Relaxed structures: Zr4FeNiAs2

In Zr4FeNiAs2, every As atom was replaced by Sb or Bi. Each began in the structure of Zr4FeNiAs2, and the atoms and the lattice relaxed within its symmetry.

Zr4FeNiAs2 (Pm), relaxed in PBEsol (VASP):
{"group": "Pm", "cell": {"a": 5.318, "b": 3.692, "c": 7.48, "beta": 110.26}, "sites": [["As", "1a", 0.0948, 0, 0.6402], ["As", "1b", 0.3644, 0.5, 0.2223], ["Fe", "1a", 0.602, 0, 0.1328], ["Ni", "1b", 0.8698, 0.5, 0.7209], ["Zr", "1a", 0.0005, 0, 0.9982], ["Zr", "1a", 0.5294, 0, 0.5124], ["Zr", "1b", 0.4655, 0.5, 0.8762], ["Zr", "1b", 0.9255, 0.5, 0.3407]]}

Zr4FeNiAs2 (Pm), relaxed in rVV10 (our DFT code):
{"group": "Pm", "cell": {"a": 5.404, "b": 3.758, "c": 7.614, "beta": 109.91}, "sites": [["As", "1a", 0.0989, 0, 0.639], ["As", "1b", 0.3606, 0.5, 0.2231], ["Fe", "1a", 0.605, 0, 0.1336], ["Ni", "1b", 0.8672, 0.5, 0.721], ["Zr", "1a", 0.5327, 0, 0.5132], ["Zr", "1a", 0.9987, 0, 0.997], ["Zr", "1b", 0.4669, 0.5, 0.8773], ["Zr", "1b", 0.922, 0.5, 0.3395]]}

Zr4FeNiAs2 (Pm), relaxed in N12 (VASP):
{"group": "Pm", "cell": {"a": 5.291, "b": 3.674, "c": 7.459, "beta": 110.56}, "sites": [["As", "1a", 0.0896, 0, 0.6413], ["As", "1b", 0.3702, 0.5, 0.2212], ["Fe", "1a", 0.6003, 0, 0.1329], ["Ni", "1b", 0.8706, 0.5, 0.7202], ["Zr", "1a", 0.0038, 0, 0.0011], ["Zr", "1a", 0.5224, 0, 0.5097], ["Zr", "1b", 0.4612, 0.5, 0.873], ["Zr", "1b", 0.9337, 0.5, 0.3444]]}

Zr4FeNiAs2 (Pm), relaxed in HSE06 (our DFT code):
{"group": "Pm", "cell": {"a": 5.327, "b": 3.693, "c": 7.557, "beta": 109.56}, "sites": [["As", "1a", 0.0966, 0, 0.6396], ["As", "1b", 0.3636, 0.5, 0.2226], ["Fe", "1a", 0.6111, 0, 0.1332], ["Ni", "1b", 0.8678, 0.5, 0.7166], ["Zr", "1a", 0.5337, 0, 0.5144], ["Zr", "1a", 0.994, 0, 0.9973], ["Zr", "1b", 0.4636, 0.5, 0.8808], ["Zr", "1b", 0.9214, 0.5, 0.3392]]}

Zr4FeNiSb2 (Pm), relaxed in PBEsol (VASP):
{"group": "Pm", "cell": {"a": 5.623, "b": 3.757, "c": 7.735, "beta": 108.84}, "sites": [["Fe", "1a", 0.6169, 0, 0.1295], ["Ni", "1b", 0.8563, 0.5, 0.7238], ["Sb", "1a", 0.1081, 0, 0.6404], ["Sb", "1b", 0.3523, 0.5, 0.2225], ["Zr", "1a", 0.5539, 0, 0.5258], ["Zr", "1a", 0.9779, 0, 0.9902], ["Zr", "1b", 0.4861, 0.5, 0.884], ["Zr", "1b", 0.9004, 0.5, 0.3274]]}

Zr4FeNiSb2 (Pm), relaxed in rVV10 (our DFT code):
{"group": "Pm", "cell": {"a": 5.726, "b": 3.83, "c": 7.842, "beta": 108.33}, "sites": [["Fe", "1a", 0.6178, 0, 0.131], ["Ni", "1b", 0.8548, 0.5, 0.723], ["Sb", "1a", 0.1134, 0, 0.6396], ["Sb", "1b", 0.3472, 0.5, 0.2232], ["Zr", "1a", 0.5597, 0, 0.5261], ["Zr", "1a", 0.9756, 0, 0.989], ["Zr", "1b", 0.4889, 0.5, 0.8854], ["Zr", "1b", 0.8944, 0.5, 0.3265]]}

Zr4FeNiSb2 (Pm), relaxed in N12 (VASP):
{"group": "Pm", "cell": {"a": 5.573, "b": 3.746, "c": 7.765, "beta": 109.86}, "sites": [["Fe", "1a", 0.6158, 0, 0.1276], ["Ni", "1b", 0.857, 0.5, 0.7254], ["Sb", "1a", 0.0977, 0, 0.6423], ["Sb", "1b", 0.3632, 0.5, 0.2204], ["Zr", "1a", 0.5392, 0, 0.5227], ["Zr", "1a", 0.9826, 0, 0.9946], ["Zr", "1b", 0.4788, 0.5, 0.8787], ["Zr", "1b", 0.9175, 0.5, 0.332]]}

Zr4FeNiSb2 (Pm), relaxed in HSE06 (our DFT code):
{"group": "Pm", "cell": {"a": 5.626, "b": 3.78, "c": 7.798, "beta": 108.34}, "sites": [["Fe", "1a", 0.6242, 0, 0.1309], ["Ni", "1b", 0.8522, 0.5, 0.7181], ["Sb", "1a", 0.1081, 0, 0.6424], ["Sb", "1b", 0.3532, 0.5, 0.2215], ["Zr", "1a", 0.5543, 0, 0.5247], ["Zr", "1a", 0.973, 0, 0.9914], ["Zr", "1b", 0.4873, 0.5, 0.8866], ["Zr", "1b", 0.8997, 0.5, 0.3281]]}

Zr4FeNiBi2 (Pm), relaxed in PBEsol (VASP):
{"group": "Pm", "cell": {"a": 5.799, "b": 3.772, "c": 7.779, "beta": 107.37}, "sites": [["Bi", "1a", 0.1216, 0, 0.6383], ["Bi", "1b", 0.339, 0.5, 0.225], ["Fe", "1a", 0.6247, 0, 0.13], ["Ni", "1b", 0.8468, 0.5, 0.723], ["Zr", "1a", 0.5734, 0, 0.532], ["Zr", "1a", 0.9665, 0, 0.9853], ["Zr", "1b", 0.5006, 0.5, 0.8901], ["Zr", "1b", 0.8792, 0.5, 0.32]]}

Zr4FeNiBi2 (Pm), relaxed in rVV10 (our DFT code):
{"group": "Pm", "cell": {"a": 5.946, "b": 3.853, "c": 7.871, "beta": 106.93}, "sites": [["Bi", "1a", 0.1272, 0, 0.6387], ["Bi", "1b", 0.3339, 0.5, 0.2248], ["Fe", "1a", 0.6264, 0, 0.132], ["Ni", "1b", 0.8432, 0.5, 0.7211], ["Zr", "1a", 0.5791, 0, 0.5316], ["Zr", "1a", 0.9619, 0, 0.9848], ["Zr", "1b", 0.5062, 0.5, 0.8908], ["Zr", "1b", 0.874, 0.5, 0.32]]}

Zr4FeNiBi2 (Pm), relaxed in N12 (VASP):
{"group": "Pm", "cell": {"a": 5.789, "b": 3.744, "c": 7.857, "beta": 107.64}, "sites": [["Bi", "1a", 0.1175, 0, 0.6371], ["Bi", "1b", 0.3427, 0.5, 0.2259], ["Fe", "1a", 0.6225, 0, 0.1274], ["Ni", "1b", 0.8515, 0.5, 0.7263], ["Zr", "1a", 0.5697, 0, 0.5339], ["Zr", "1a", 0.9697, 0, 0.9862], ["Zr", "1b", 0.495, 0.5, 0.8886], ["Zr", "1b", 0.8831, 0.5, 0.3184]]}

Zr4FeNiBi2 (Pm), relaxed in HSE06 (our DFT code):
{"group": "Pm", "cell": {"a": 5.796, "b": 3.815, "c": 7.829, "beta": 106.99}, "sites": [["Bi", "1a", 0.1205, 0, 0.6431], ["Bi", "1b", 0.3407, 0.5, 0.2213], ["Fe", "1a", 0.6341, 0, 0.1354], ["Ni", "1b", 0.8377, 0.5, 0.7148], ["Zr", "1a", 0.5698, 0, 0.5264], ["Zr", "1a", 0.9612, 0, 0.9886], ["Zr", "1b", 0.5052, 0.5, 0.8906], ["Zr", "1b", 0.8826, 0.5, 0.3234]]}

Zr4FeNiSb2 (Pm), held on the lattice of Zr4FeNiAs2, relaxed in r2SCAN (our DFT code):
{"group": "Pm", "cell": {"a": 5.353, "b": 3.707, "c": 7.571, "beta": 109.6}, "sites": [["Fe", "1a", 0.6151, 0, 0.1295], ["Ni", "1b", 0.8567, 0.5, 0.7241], ["Sb", "1a", 0.1066, 0, 0.6416], ["Sb", "1b", 0.3541, 0.5, 0.2212], ["Zr", "1a", 0.544, 0, 0.5209], ["Zr", "1a", 0.9817, 0, 0.9912], ["Zr", "1b", 0.4813, 0.5, 0.8804], ["Zr", "1b", 0.9122, 0.5, 0.3348]]}

Zr4FeNiSb2 (Pm), held on the lattice of Zr4FeNiAs2, relaxed in PBEsol (VASP):
{"group": "Pm", "cell": {"a": 5.318, "b": 3.692, "c": 7.48, "beta": 110.26}, "sites": [["Fe", "1a", 0.6109, 0, 0.1272], ["Ni", "1b", 0.8602, 0.5, 0.7271], ["Sb", "1a", 0.1056, 0, 0.641], ["Sb", "1b", 0.3552, 0.5, 0.2215], ["Zr", "1a", 0.542, 0, 0.5211], ["Zr", "1a", 0.9823, 0, 0.9926], ["Zr", "1b", 0.4814, 0.5, 0.8785], ["Zr", "1b", 0.9142, 0.5, 0.3346]]}

Zr4FeNiSb2 (Pm), held on the lattice of Zr4FeNiAs2, relaxed in rVV10 (our DFT code):
{"group": "Pm", "cell": {"a": 5.403, "b": 3.758, "c": 7.614, "beta": 109.91}, "sites": [["Fe", "1a", 0.6118, 0, 0.1287], ["Ni", "1b", 0.8592, 0.5, 0.7263], ["Sb", "1a", 0.1092, 0, 0.6402], ["Sb", "1b", 0.3516, 0.5, 0.2221], ["Zr", "1a", 0.5457, 0, 0.5211], ["Zr", "1a", 0.9818, 0, 0.9912], ["Zr", "1b", 0.4821, 0.5, 0.88], ["Zr", "1b", 0.9104, 0.5, 0.334]]}

Zr4FeNiSb2 (Pm), held on the lattice of Zr4FeNiAs2, relaxed in N12 (VASP):
{"group": "Pm", "cell": {"a": 5.29, "b": 3.674, "c": 7.459, "beta": 110.57}, "sites": [["Fe", "1a", 0.6109, 0, 0.1259], ["Ni", "1b", 0.86, 0.5, 0.7274], ["Sb", "1a", 0.0975, 0, 0.6425], ["Sb", "1b", 0.3636, 0.5, 0.2204], ["Zr", "1a", 0.5319, 0, 0.5192], ["Zr", "1a", 0.9856, 0, 0.9967], ["Zr", "1b", 0.4774, 0.5, 0.8742], ["Zr", "1b", 0.925, 0.5, 0.3374]]}

Zr4FeNiSb2 (Pm), held on the lattice of Zr4FeNiAs2, relaxed in HSE06 (our DFT code):
{"group": "Pm", "cell": {"a": 5.326, "b": 3.692, "c": 7.56, "beta": 109.53}, "sites": [["Fe", "1a", 0.618, 0, 0.1284], ["Ni", "1b", 0.8569, 0.5, 0.7224], ["Sb", "1a", 0.1057, 0, 0.6415], ["Sb", "1b", 0.3551, 0.5, 0.2214], ["Zr", "1a", 0.5433, 0, 0.5213], ["Zr", "1a", 0.98, 0, 0.9922], ["Zr", "1b", 0.4809, 0.5, 0.8823], ["Zr", "1b", 0.9119, 0.5, 0.334]]}
